Relaxed structures: WMoGeSi3

The amount of Ga in WMoGeSi3 was varied, by putting it in place of one Ge atom in cells of 36 and 24 atoms. In each cell the atoms and the lattice relaxed.

WMoGeSi3 (Cmcm), relaxed in r2SCAN+SOC:
{"group": "Cmcm", "cell": {"a": 4.575, "b": 7.896, "c": 9.163}, "sites": [["Ge", "4c", 0, 0.1683, 0.25], ["Mo", "4c", 0, 0.4987, 0.75], ["Si", "4c", 0, 0.1626, 0.75], ["Si", "8f", 0, 0.337, 0.504], ["W", "4a", 0, 0, 0]]}

WMoGeSi3 (Cmcm), relaxed in HSE06:
{"group": "Cmcm", "cell": {"a": 4.561, "b": 7.885, "c": 9.136}, "sites": [["Ge", "4c", 0, 0.168, 0.25], ["Mo", "4c", 0, 0.4988, 0.75], ["Si", "4c", 0, 0.1619, 0.75], ["Si", "8f", 0, 0.3375, 0.504], ["W", "4a", 0, 0, 0]]}

Ga substituting for Ge in WMoGeSi3 (Cmcm), 16.7% Ga, relaxed in r2SCAN:
{"group": "Amm2", "cell": {"a": 9.147, "b": 13.707, "c": 7.92}, "sites": [["Ga", "2b", 0.5, 0, 0.1629], ["Ge", "2a", 0, 0, 0.5022], ["Ge", "4d", 0, 0.1666, 0.0023], ["Ge", "4e", 0.5, 0.1665, 0.6644], ["Mo", "2a", 0, 0, 0.8351], ["Mo", "2b", 0.5, 0, 0.829], ["Mo", "4d", 0, 0.167, 0.3346], ["Mo", "4e", 0.5, 0.1683, 0.3337], ["Si", "2a", 0, 0, 0.1701], ["Si", "2b", 0.5, 0, 0.4909], ["Si", "4c", 0.2488, 0, 0.9974], ["Si", "4c", 0.2541, 0, 0.6696], ["Si", "4d", 0, 0.1668, 0.6707], ["Si", "4e", 0.5, 0.1654, 0.9967], ["Si", "8f", 0.246, 0.1668, 0.4969], ["Si", "8f", 0.2553, 0.1658, 0.1702], ["W", "4c", 0.2475, 0, 0.3347], ["W", "8f", 0.2494, 0.1667, 0.8332]]}

Ga substituting for Ge in WMoGeSi3 (Cmcm), 16.7% Ga, relaxed in PBEsol:
{"group": "Amm2", "cell": {"a": 9.112, "b": 13.656, "c": 7.923}, "sites": [["Ga", "2b", 0.5, 0, 0.1629], ["Ge", "2a", 0, 0, 0.5025], ["Ge", "4d", 0, 0.1666, 0.0026], ["Ge", "4e", 0.5, 0.1665, 0.6641], ["Mo", "2a", 0, 0, 0.8351], ["Mo", "2b", 0.5, 0, 0.829], ["Mo", "4d", 0, 0.167, 0.3347], ["Mo", "4e", 0.5, 0.1682, 0.3336], ["Si", "2a", 0, 0, 0.1697], ["Si", "2b", 0.5, 0, 0.4912], ["Si", "4c", 0.2489, 0, 0.9976], ["Si", "4c", 0.2539, 0, 0.6693], ["Si", "4d", 0, 0.1667, 0.6704], ["Si", "4e", 0.5, 0.1654, 0.997], ["Si", "8f", 0.2463, 0.1668, 0.4972], ["Si", "8f", 0.255, 0.1659, 0.17], ["W", "4c", 0.2476, 0, 0.3347], ["W", "8f", 0.2495, 0.1667, 0.8332]]}

Ga substituting for Ge in WMoGeSi3 (Cmcm), 16.7% Ga, relaxed in HSE06:
{"group": "Amm2", "cell": {"a": 9.119, "b": 13.664, "c": 7.91}, "sites": [["Ga", "2b", 0.5, 0, 0.1629], ["Ge", "2a", 0, 0, 0.5021], ["Ge", "4d", 0, 0.1666, 0.0022], ["Ge", "4e", 0.5, 0.1665, 0.6645], ["Mo", "2a", 0, 0, 0.8351], ["Mo", "2b", 0.5, 0, 0.8287], ["Mo", "4d", 0, 0.1671, 0.3346], ["Mo", "4e", 0.5, 0.1683, 0.3339], ["Si", "2a", 0, 0, 0.1707], ["Si", "2b", 0.5, 0, 0.4905], ["Si", "4c", 0.2486, 0, 0.9969], ["Si", "4c", 0.2541, 0, 0.6698], ["Si", "4d", 0, 0.1668, 0.6714], ["Si", "4e", 0.5, 0.1657, 0.9959], ["Si", "8f", 0.246, 0.1668, 0.4967], ["Si", "8f", 0.2553, 0.1658, 0.1706], ["W", "4c", 0.2474, 0, 0.3349], ["W", "8f", 0.2494, 0.1667, 0.8332]]}

Ga substituting for Ge in WMoGeSi3 (Cmcm), 25% Ga, relaxed in r2SCAN:
24
Lattice="-4.5657 0 0 -2.2828 3.966 0 0 0 -18.2865" pbc="T T T"
Si -2.283 1.3 -18.215
Mo -2.283 0.008 -16.001
Ga -4.566 1.359 -16.001
Si -2.283 2.709 -16.001
Si -2.283 1.3 -13.786
Si -4.566 2.664 -13.713
W -2.283 3.96 -13.676
Si -4.566 1.292 -11.437
Ge -2.283 2.623 -11.442
Mo -4.566 3.954 -11.413
Si -4.566 2.666 -9.187
Si -2.283 1.293 -9.115
W -2.283 3.964 -9.135
Mo -2.283 0.008 -6.857
Ge -4.566 1.336 -6.857
Si -2.283 2.672 -6.857
Si -2.283 1.293 -4.6
W -2.283 3.964 -4.579
Si -4.566 2.666 -4.528
Si -4.566 1.292 -2.278
Ge -2.283 2.623 -2.273
Mo -4.566 3.954 -2.302
Si -4.566 2.664 -0.002
W -2.283 3.96 -0.039

Ga substituting for Ge in WMoGeSi3 (Cmcm), 25% Ga, relaxed in PBEsol:
24
Lattice="-4.5489 0 0 -2.2744 3.9673 0 0 0 -18.2158" pbc="T T T"
Si -2.274 1.302 -18.149
Mo -2.274 0.009 -15.939
Ga -4.549 1.36 -15.939
Si -2.274 2.707 -15.939
Si -2.274 1.302 -13.729
Si -4.549 2.663 -13.661
W -2.274 3.961 -13.625
Si -4.549 1.295 -11.393
Ge -2.274 2.622 -11.398
Mo -4.549 3.955 -11.369
Si -2.274 1.296 -9.082
Si -4.549 2.665 -9.149
W -2.274 3.965 -9.101
Mo -2.274 0.008 -6.831
Ge -4.549 1.339 -6.831
Si -2.274 2.671 -6.831
Si -2.274 1.296 -4.58
W -2.274 3.965 -4.561
Si -4.549 2.665 -4.513
Si -4.549 1.295 -2.269
Ge -2.274 2.622 -2.264
Mo -4.549 3.955 -2.292
Si -4.549 2.663 -0.001
W -2.274 3.961 -0.037

Ga substituting for Ge in WMoGeSi3 (Cmcm), 25% Ga, relaxed in r2SCAN+SOC:
24
Lattice="-4.5658 0 0 -2.2829 3.9644 0 0 0 -18.2876" pbc="T T T"
Si -2.283 1.299 -18.217
Mo -2.283 0.009 -16.002
Ga -4.566 1.359 -16.002
Si -2.283 2.707 -16.002
Si -2.283 1.299 -13.787
Si -4.566 2.663 -13.714
W -2.283 3.958 -13.677
Si -4.566 1.292 -11.438
Ge -2.283 2.622 -11.443
Mo -4.566 3.952 -11.414
Si -4.566 2.665 -9.187
Si -2.283 1.293 -9.116
W -2.283 3.962 -9.136
Mo -2.283 0.008 -6.858
Ge -4.566 1.336 -6.858
Si -2.283 2.67 -6.858
Si -2.283 1.293 -4.6
W -2.283 3.962 -4.58
Si -4.566 2.665 -4.529
Si -4.566 1.292 -2.278
Ge -2.283 2.622 -2.273
Mo -4.566 3.952 -2.302
Si -4.566 2.663 -0.002
W -2.283 3.958 -0.038

Ga substituting for Ge in WMoGeSi3 (Cmcm), 25% Ga, relaxed in HSE06:
24
Lattice="-4.5508 0 0 -2.2754 3.9616 0 0 0 -18.2325" pbc="T T T"
Si -2.275 1.297 -18.161
Mo -2.275 0.008 -15.953
Ga -4.551 1.358 -15.953
Si -2.275 2.713 -15.953
Si -2.275 1.297 -13.746
Si -4.551 2.664 -13.67
W -2.275 3.954 -13.631
Si -4.551 1.286 -11.403
Ge -2.275 2.62 -11.408
Mo -4.551 3.949 -11.373
Si -4.551 2.664 -9.159
Si -2.275 1.29 -9.088
W -2.275 3.959 -9.106
Mo -2.275 0.007 -6.837
Ge -4.551 1.334 -6.837
Si -2.275 2.673 -6.837
Si -2.275 1.29 -4.586
W -2.275 3.959 -4.568
Si -4.551 2.664 -4.515
Si -4.551 1.286 -2.272
Ge -2.275 2.62 -2.266
Mo -4.551 3.949 -2.301
Si -4.551 2.664 -0.004
W -2.275 3.954 -0.044
